Relaxed structures: AgIn2

In AgIn2, one Ag atom in 8 was replaced by Sc or Ir. All runs used one cell of 24 atoms, in which the atoms and the lattice relaxed.

AgIn2 (I4/mcm), relaxed in HSE03 (doubtful: the k-mesh, or the interpolation on it, may be too coarse):
{"group": "I4/mcm", "cell": {"a": 6.97, "c": 5.643}, "sites": [["Ag", "4a", 0, 0, 0.25], ["In", "8h", 0.1548, 0.3452, 0.5]]}

Sc substituting for Ag in AgIn2 (I4/mcm), 1 in 8, relaxed in r2SCAN (doubtful: the k-mesh, or the interpolation on it, may be too coarse):
{"group": "I422", "cell": {"a": 9.798, "c": 11.387}, "sites": [["Ag", "2b", 0, 0, 0.5], ["Ag", "4c", 0, 0.5, 0], ["Ag", "4d", 0, 0.5, 0.25], ["Ag", "4e", 0, 0, 0.2505], ["In", "16k", 0.0902, 0.2512, 0.3748], ["In", "16k", 0.0979, 0.2538, 0.8706], ["Sc", "2a", 0, 0, 0]]}

Sc substituting for Ag in AgIn2 (I4/mcm), 1 in 8, relaxed in PBEsol (doubtful: the k-mesh, or the interpolation on it, may be too coarse):
{"group": "I422", "cell": {"a": 9.715, "c": 11.235}, "sites": [["Ag", "2b", 0, 0, 0.5], ["Ag", "4c", 0, 0.5, 0], ["Ag", "4d", 0, 0.5, 0.25], ["Ag", "4e", 0, 0, 0.2508], ["In", "16k", 0.0925, 0.2509, 0.3751], ["In", "16k", 0.0956, 0.2536, 0.8713], ["Sc", "2a", 0, 0, 0]]}

Sc substituting for Ag in AgIn2 (I4/mcm), 1 in 8, relaxed in HSE06 (doubtful: the k-mesh, or the interpolation on it, may be too coarse):
{"group": "I422", "cell": {"a": 9.864, "c": 11.389}, "sites": [["Ag", "2b", 0, 0, 0.5], ["Ag", "4c", 0, 0.5, 0], ["Ag", "4d", 0, 0.5, 0.25], ["Ag", "4e", 0, 0, 0.2505], ["In", "16k", 0.0921, 0.2512, 0.3749], ["In", "16k", 0.0962, 0.2538, 0.8713], ["Sc", "2a", 0, 0, 0]]}

Sc substituting for Ag in AgIn2 (I4/mcm), 1 in 8, relaxed in HSE03 (doubtful: the k-mesh, or the interpolation on it, may be too coarse):
{"group": "I422", "cell": {"a": 9.882, "c": 11.406}, "sites": [["Ag", "2b", 0, 0, 0.5], ["Ag", "4c", 0, 0.5, 0], ["Ag", "4d", 0, 0.5, 0.25], ["Ag", "4e", 0, 0, 0.2506], ["In", "16k", 0.0922, 0.2512, 0.3749], ["In", "16k", 0.0962, 0.2537, 0.8714], ["Sc", "2a", 0, 0, 0]]}

Ir substituting for Ag in AgIn2 (I4/mcm), 1 in 8, relaxed in r2SCAN:
{"group": "I422", "cell": {"a": 9.687, "c": 11.271}, "sites": [["Ag", "2b", 0, 0, 0.5], ["Ag", "4c", 0, 0.5, 0], ["Ag", "4d", 0, 0.5, 0.25], ["Ag", "4e", 0, 0, 0.2559], ["In", "16k", 0.0886, 0.2403, 0.8805], ["In", "16k", 0.1001, 0.2509, 0.3743], ["Ir", "2a", 0, 0, 0]]}

Ir substituting for Ag in AgIn2 (I4/mcm), 1 in 8, relaxed in PBEsol:
{"group": "I422", "cell": {"a": 9.596, "c": 11.164}, "sites": [["Ag", "2b", 0, 0, 0.5], ["Ag", "4c", 0, 0.5, 0], ["Ag", "4d", 0, 0.5, 0.25], ["Ag", "4e", 0, 0, 0.2548], ["In", "16k", 0.0897, 0.2418, 0.8798], ["In", "16k", 0.0986, 0.2508, 0.3744], ["Ir", "2a", 0, 0, 0]]}

Ir substituting for Ag in AgIn2 (I4/mcm), 1 in 8, relaxed in HSE06:
{"group": "I422", "cell": {"a": 9.722, "c": 11.319}, "sites": [["Ag", "2b", 0, 0, 0.5], ["Ag", "4c", 0, 0.5, 0], ["Ag", "4d", 0, 0.5, 0.25], ["Ag", "4e", 0, 0, 0.256], ["In", "16k", 0.0881, 0.2392, 0.8811], ["In", "16k", 0.1006, 0.2507, 0.3741], ["Ir", "2a", 0, 0, 0]]}

Ir substituting for Ag in AgIn2 (I4/mcm), 1 in 8, relaxed in HSE03:
{"group": "I422", "cell": {"a": 9.735, "c": 11.342}, "sites": [["Ag", "2b", 0, 0, 0.5], ["Ag", "4c", 0, 0.5, 0], ["Ag", "4d", 0, 0.5, 0.25], ["Ag", "4e", 0, 0, 0.256], ["In", "16k", 0.0882, 0.2392, 0.881], ["In", "16k", 0.1003, 0.2507, 0.3742], ["Ir", "2a", 0, 0, 0]]}
